Relaxed structures: Fe3Ni3Se8

In Fe3Ni3Se8, one Ni atom in 6 (7-fold site) was replaced by Mn or Co. All runs used one cell of 28 atoms, in which the atoms and the lattice relaxed.

Fe3Ni3Se8 (P-1), spin-polarized, relaxed in LDA:
{"group": "P-1", "cell": {"a": 3.517, "b": 6.026, "c": 10.632, "alpha": 86.34, "beta": 80.49, "gamma": 73.04}, "sites": [["Fe", "1h", 0.5, 0.5, 0.5], ["Fe", "2i", 0.1196, 0.6175, 0.1438], ["Ni", "1a", 0, 0, 0], ["Ni", "2i", 0.3769, 0.8851, 0.359], ["Se", "2i", 0.1084, 0.0112, 0.7743], ["Se", "2i", 0.1422, 0.2283, 0.4871], ["Se", "2i", 0.3498, 0.289, 0.0112], ["Se", "2i", 0.3895, 0.492, 0.7284]]}

Co substituting for Ni (7-fold site) in Fe3Ni3Se8 (P-1), 1 in 6, spin-polarized, relaxed in LDA:
28
Lattice="-5.7556 1.7561 0.2164 -0.0005 7.0231 -0.0003 -0.2485 -1.7553 -10.4707" pbc="T T T"
Ni -0.257 -1.735 -10.458
Ni -0.253 1.732 -10.463
Se -1.93 0.001 -10.298
Se -1.906 3.512 -10.282
Fe -3.785 -0.006 -8.831
Fe -3.764 3.519 -8.829
Se -5.881 3.484 -7.87
Se -5.901 7.051 -7.868
Se -3.121 1.755 -7.509
Se -3.105 5.269 -7.52
Co -5.224 1.75 -6.509
Ni -5.255 5.273 -6.529
Se -1.412 -0.003 -5.34
Se -1.424 3.515 -5.323
Fe -3.001 5.263 -5.168
Fe -2.982 1.761 -5.116
Se -4.558 3.489 -4.947
Se -4.556 7.047 -4.943
Ni -0.731 1.751 -3.737
Ni -0.756 5.275 -3.738
Se -2.919 5.269 -2.761
Se -2.877 1.755 -2.732
Se -0.117 -0.002 -2.355
Se -0.133 3.516 -2.358
Fe -2.253 3.536 -1.423
Fe -2.245 7 -1.426
Se -4.103 3.517 0.043
Se -4.109 7.017 0.039
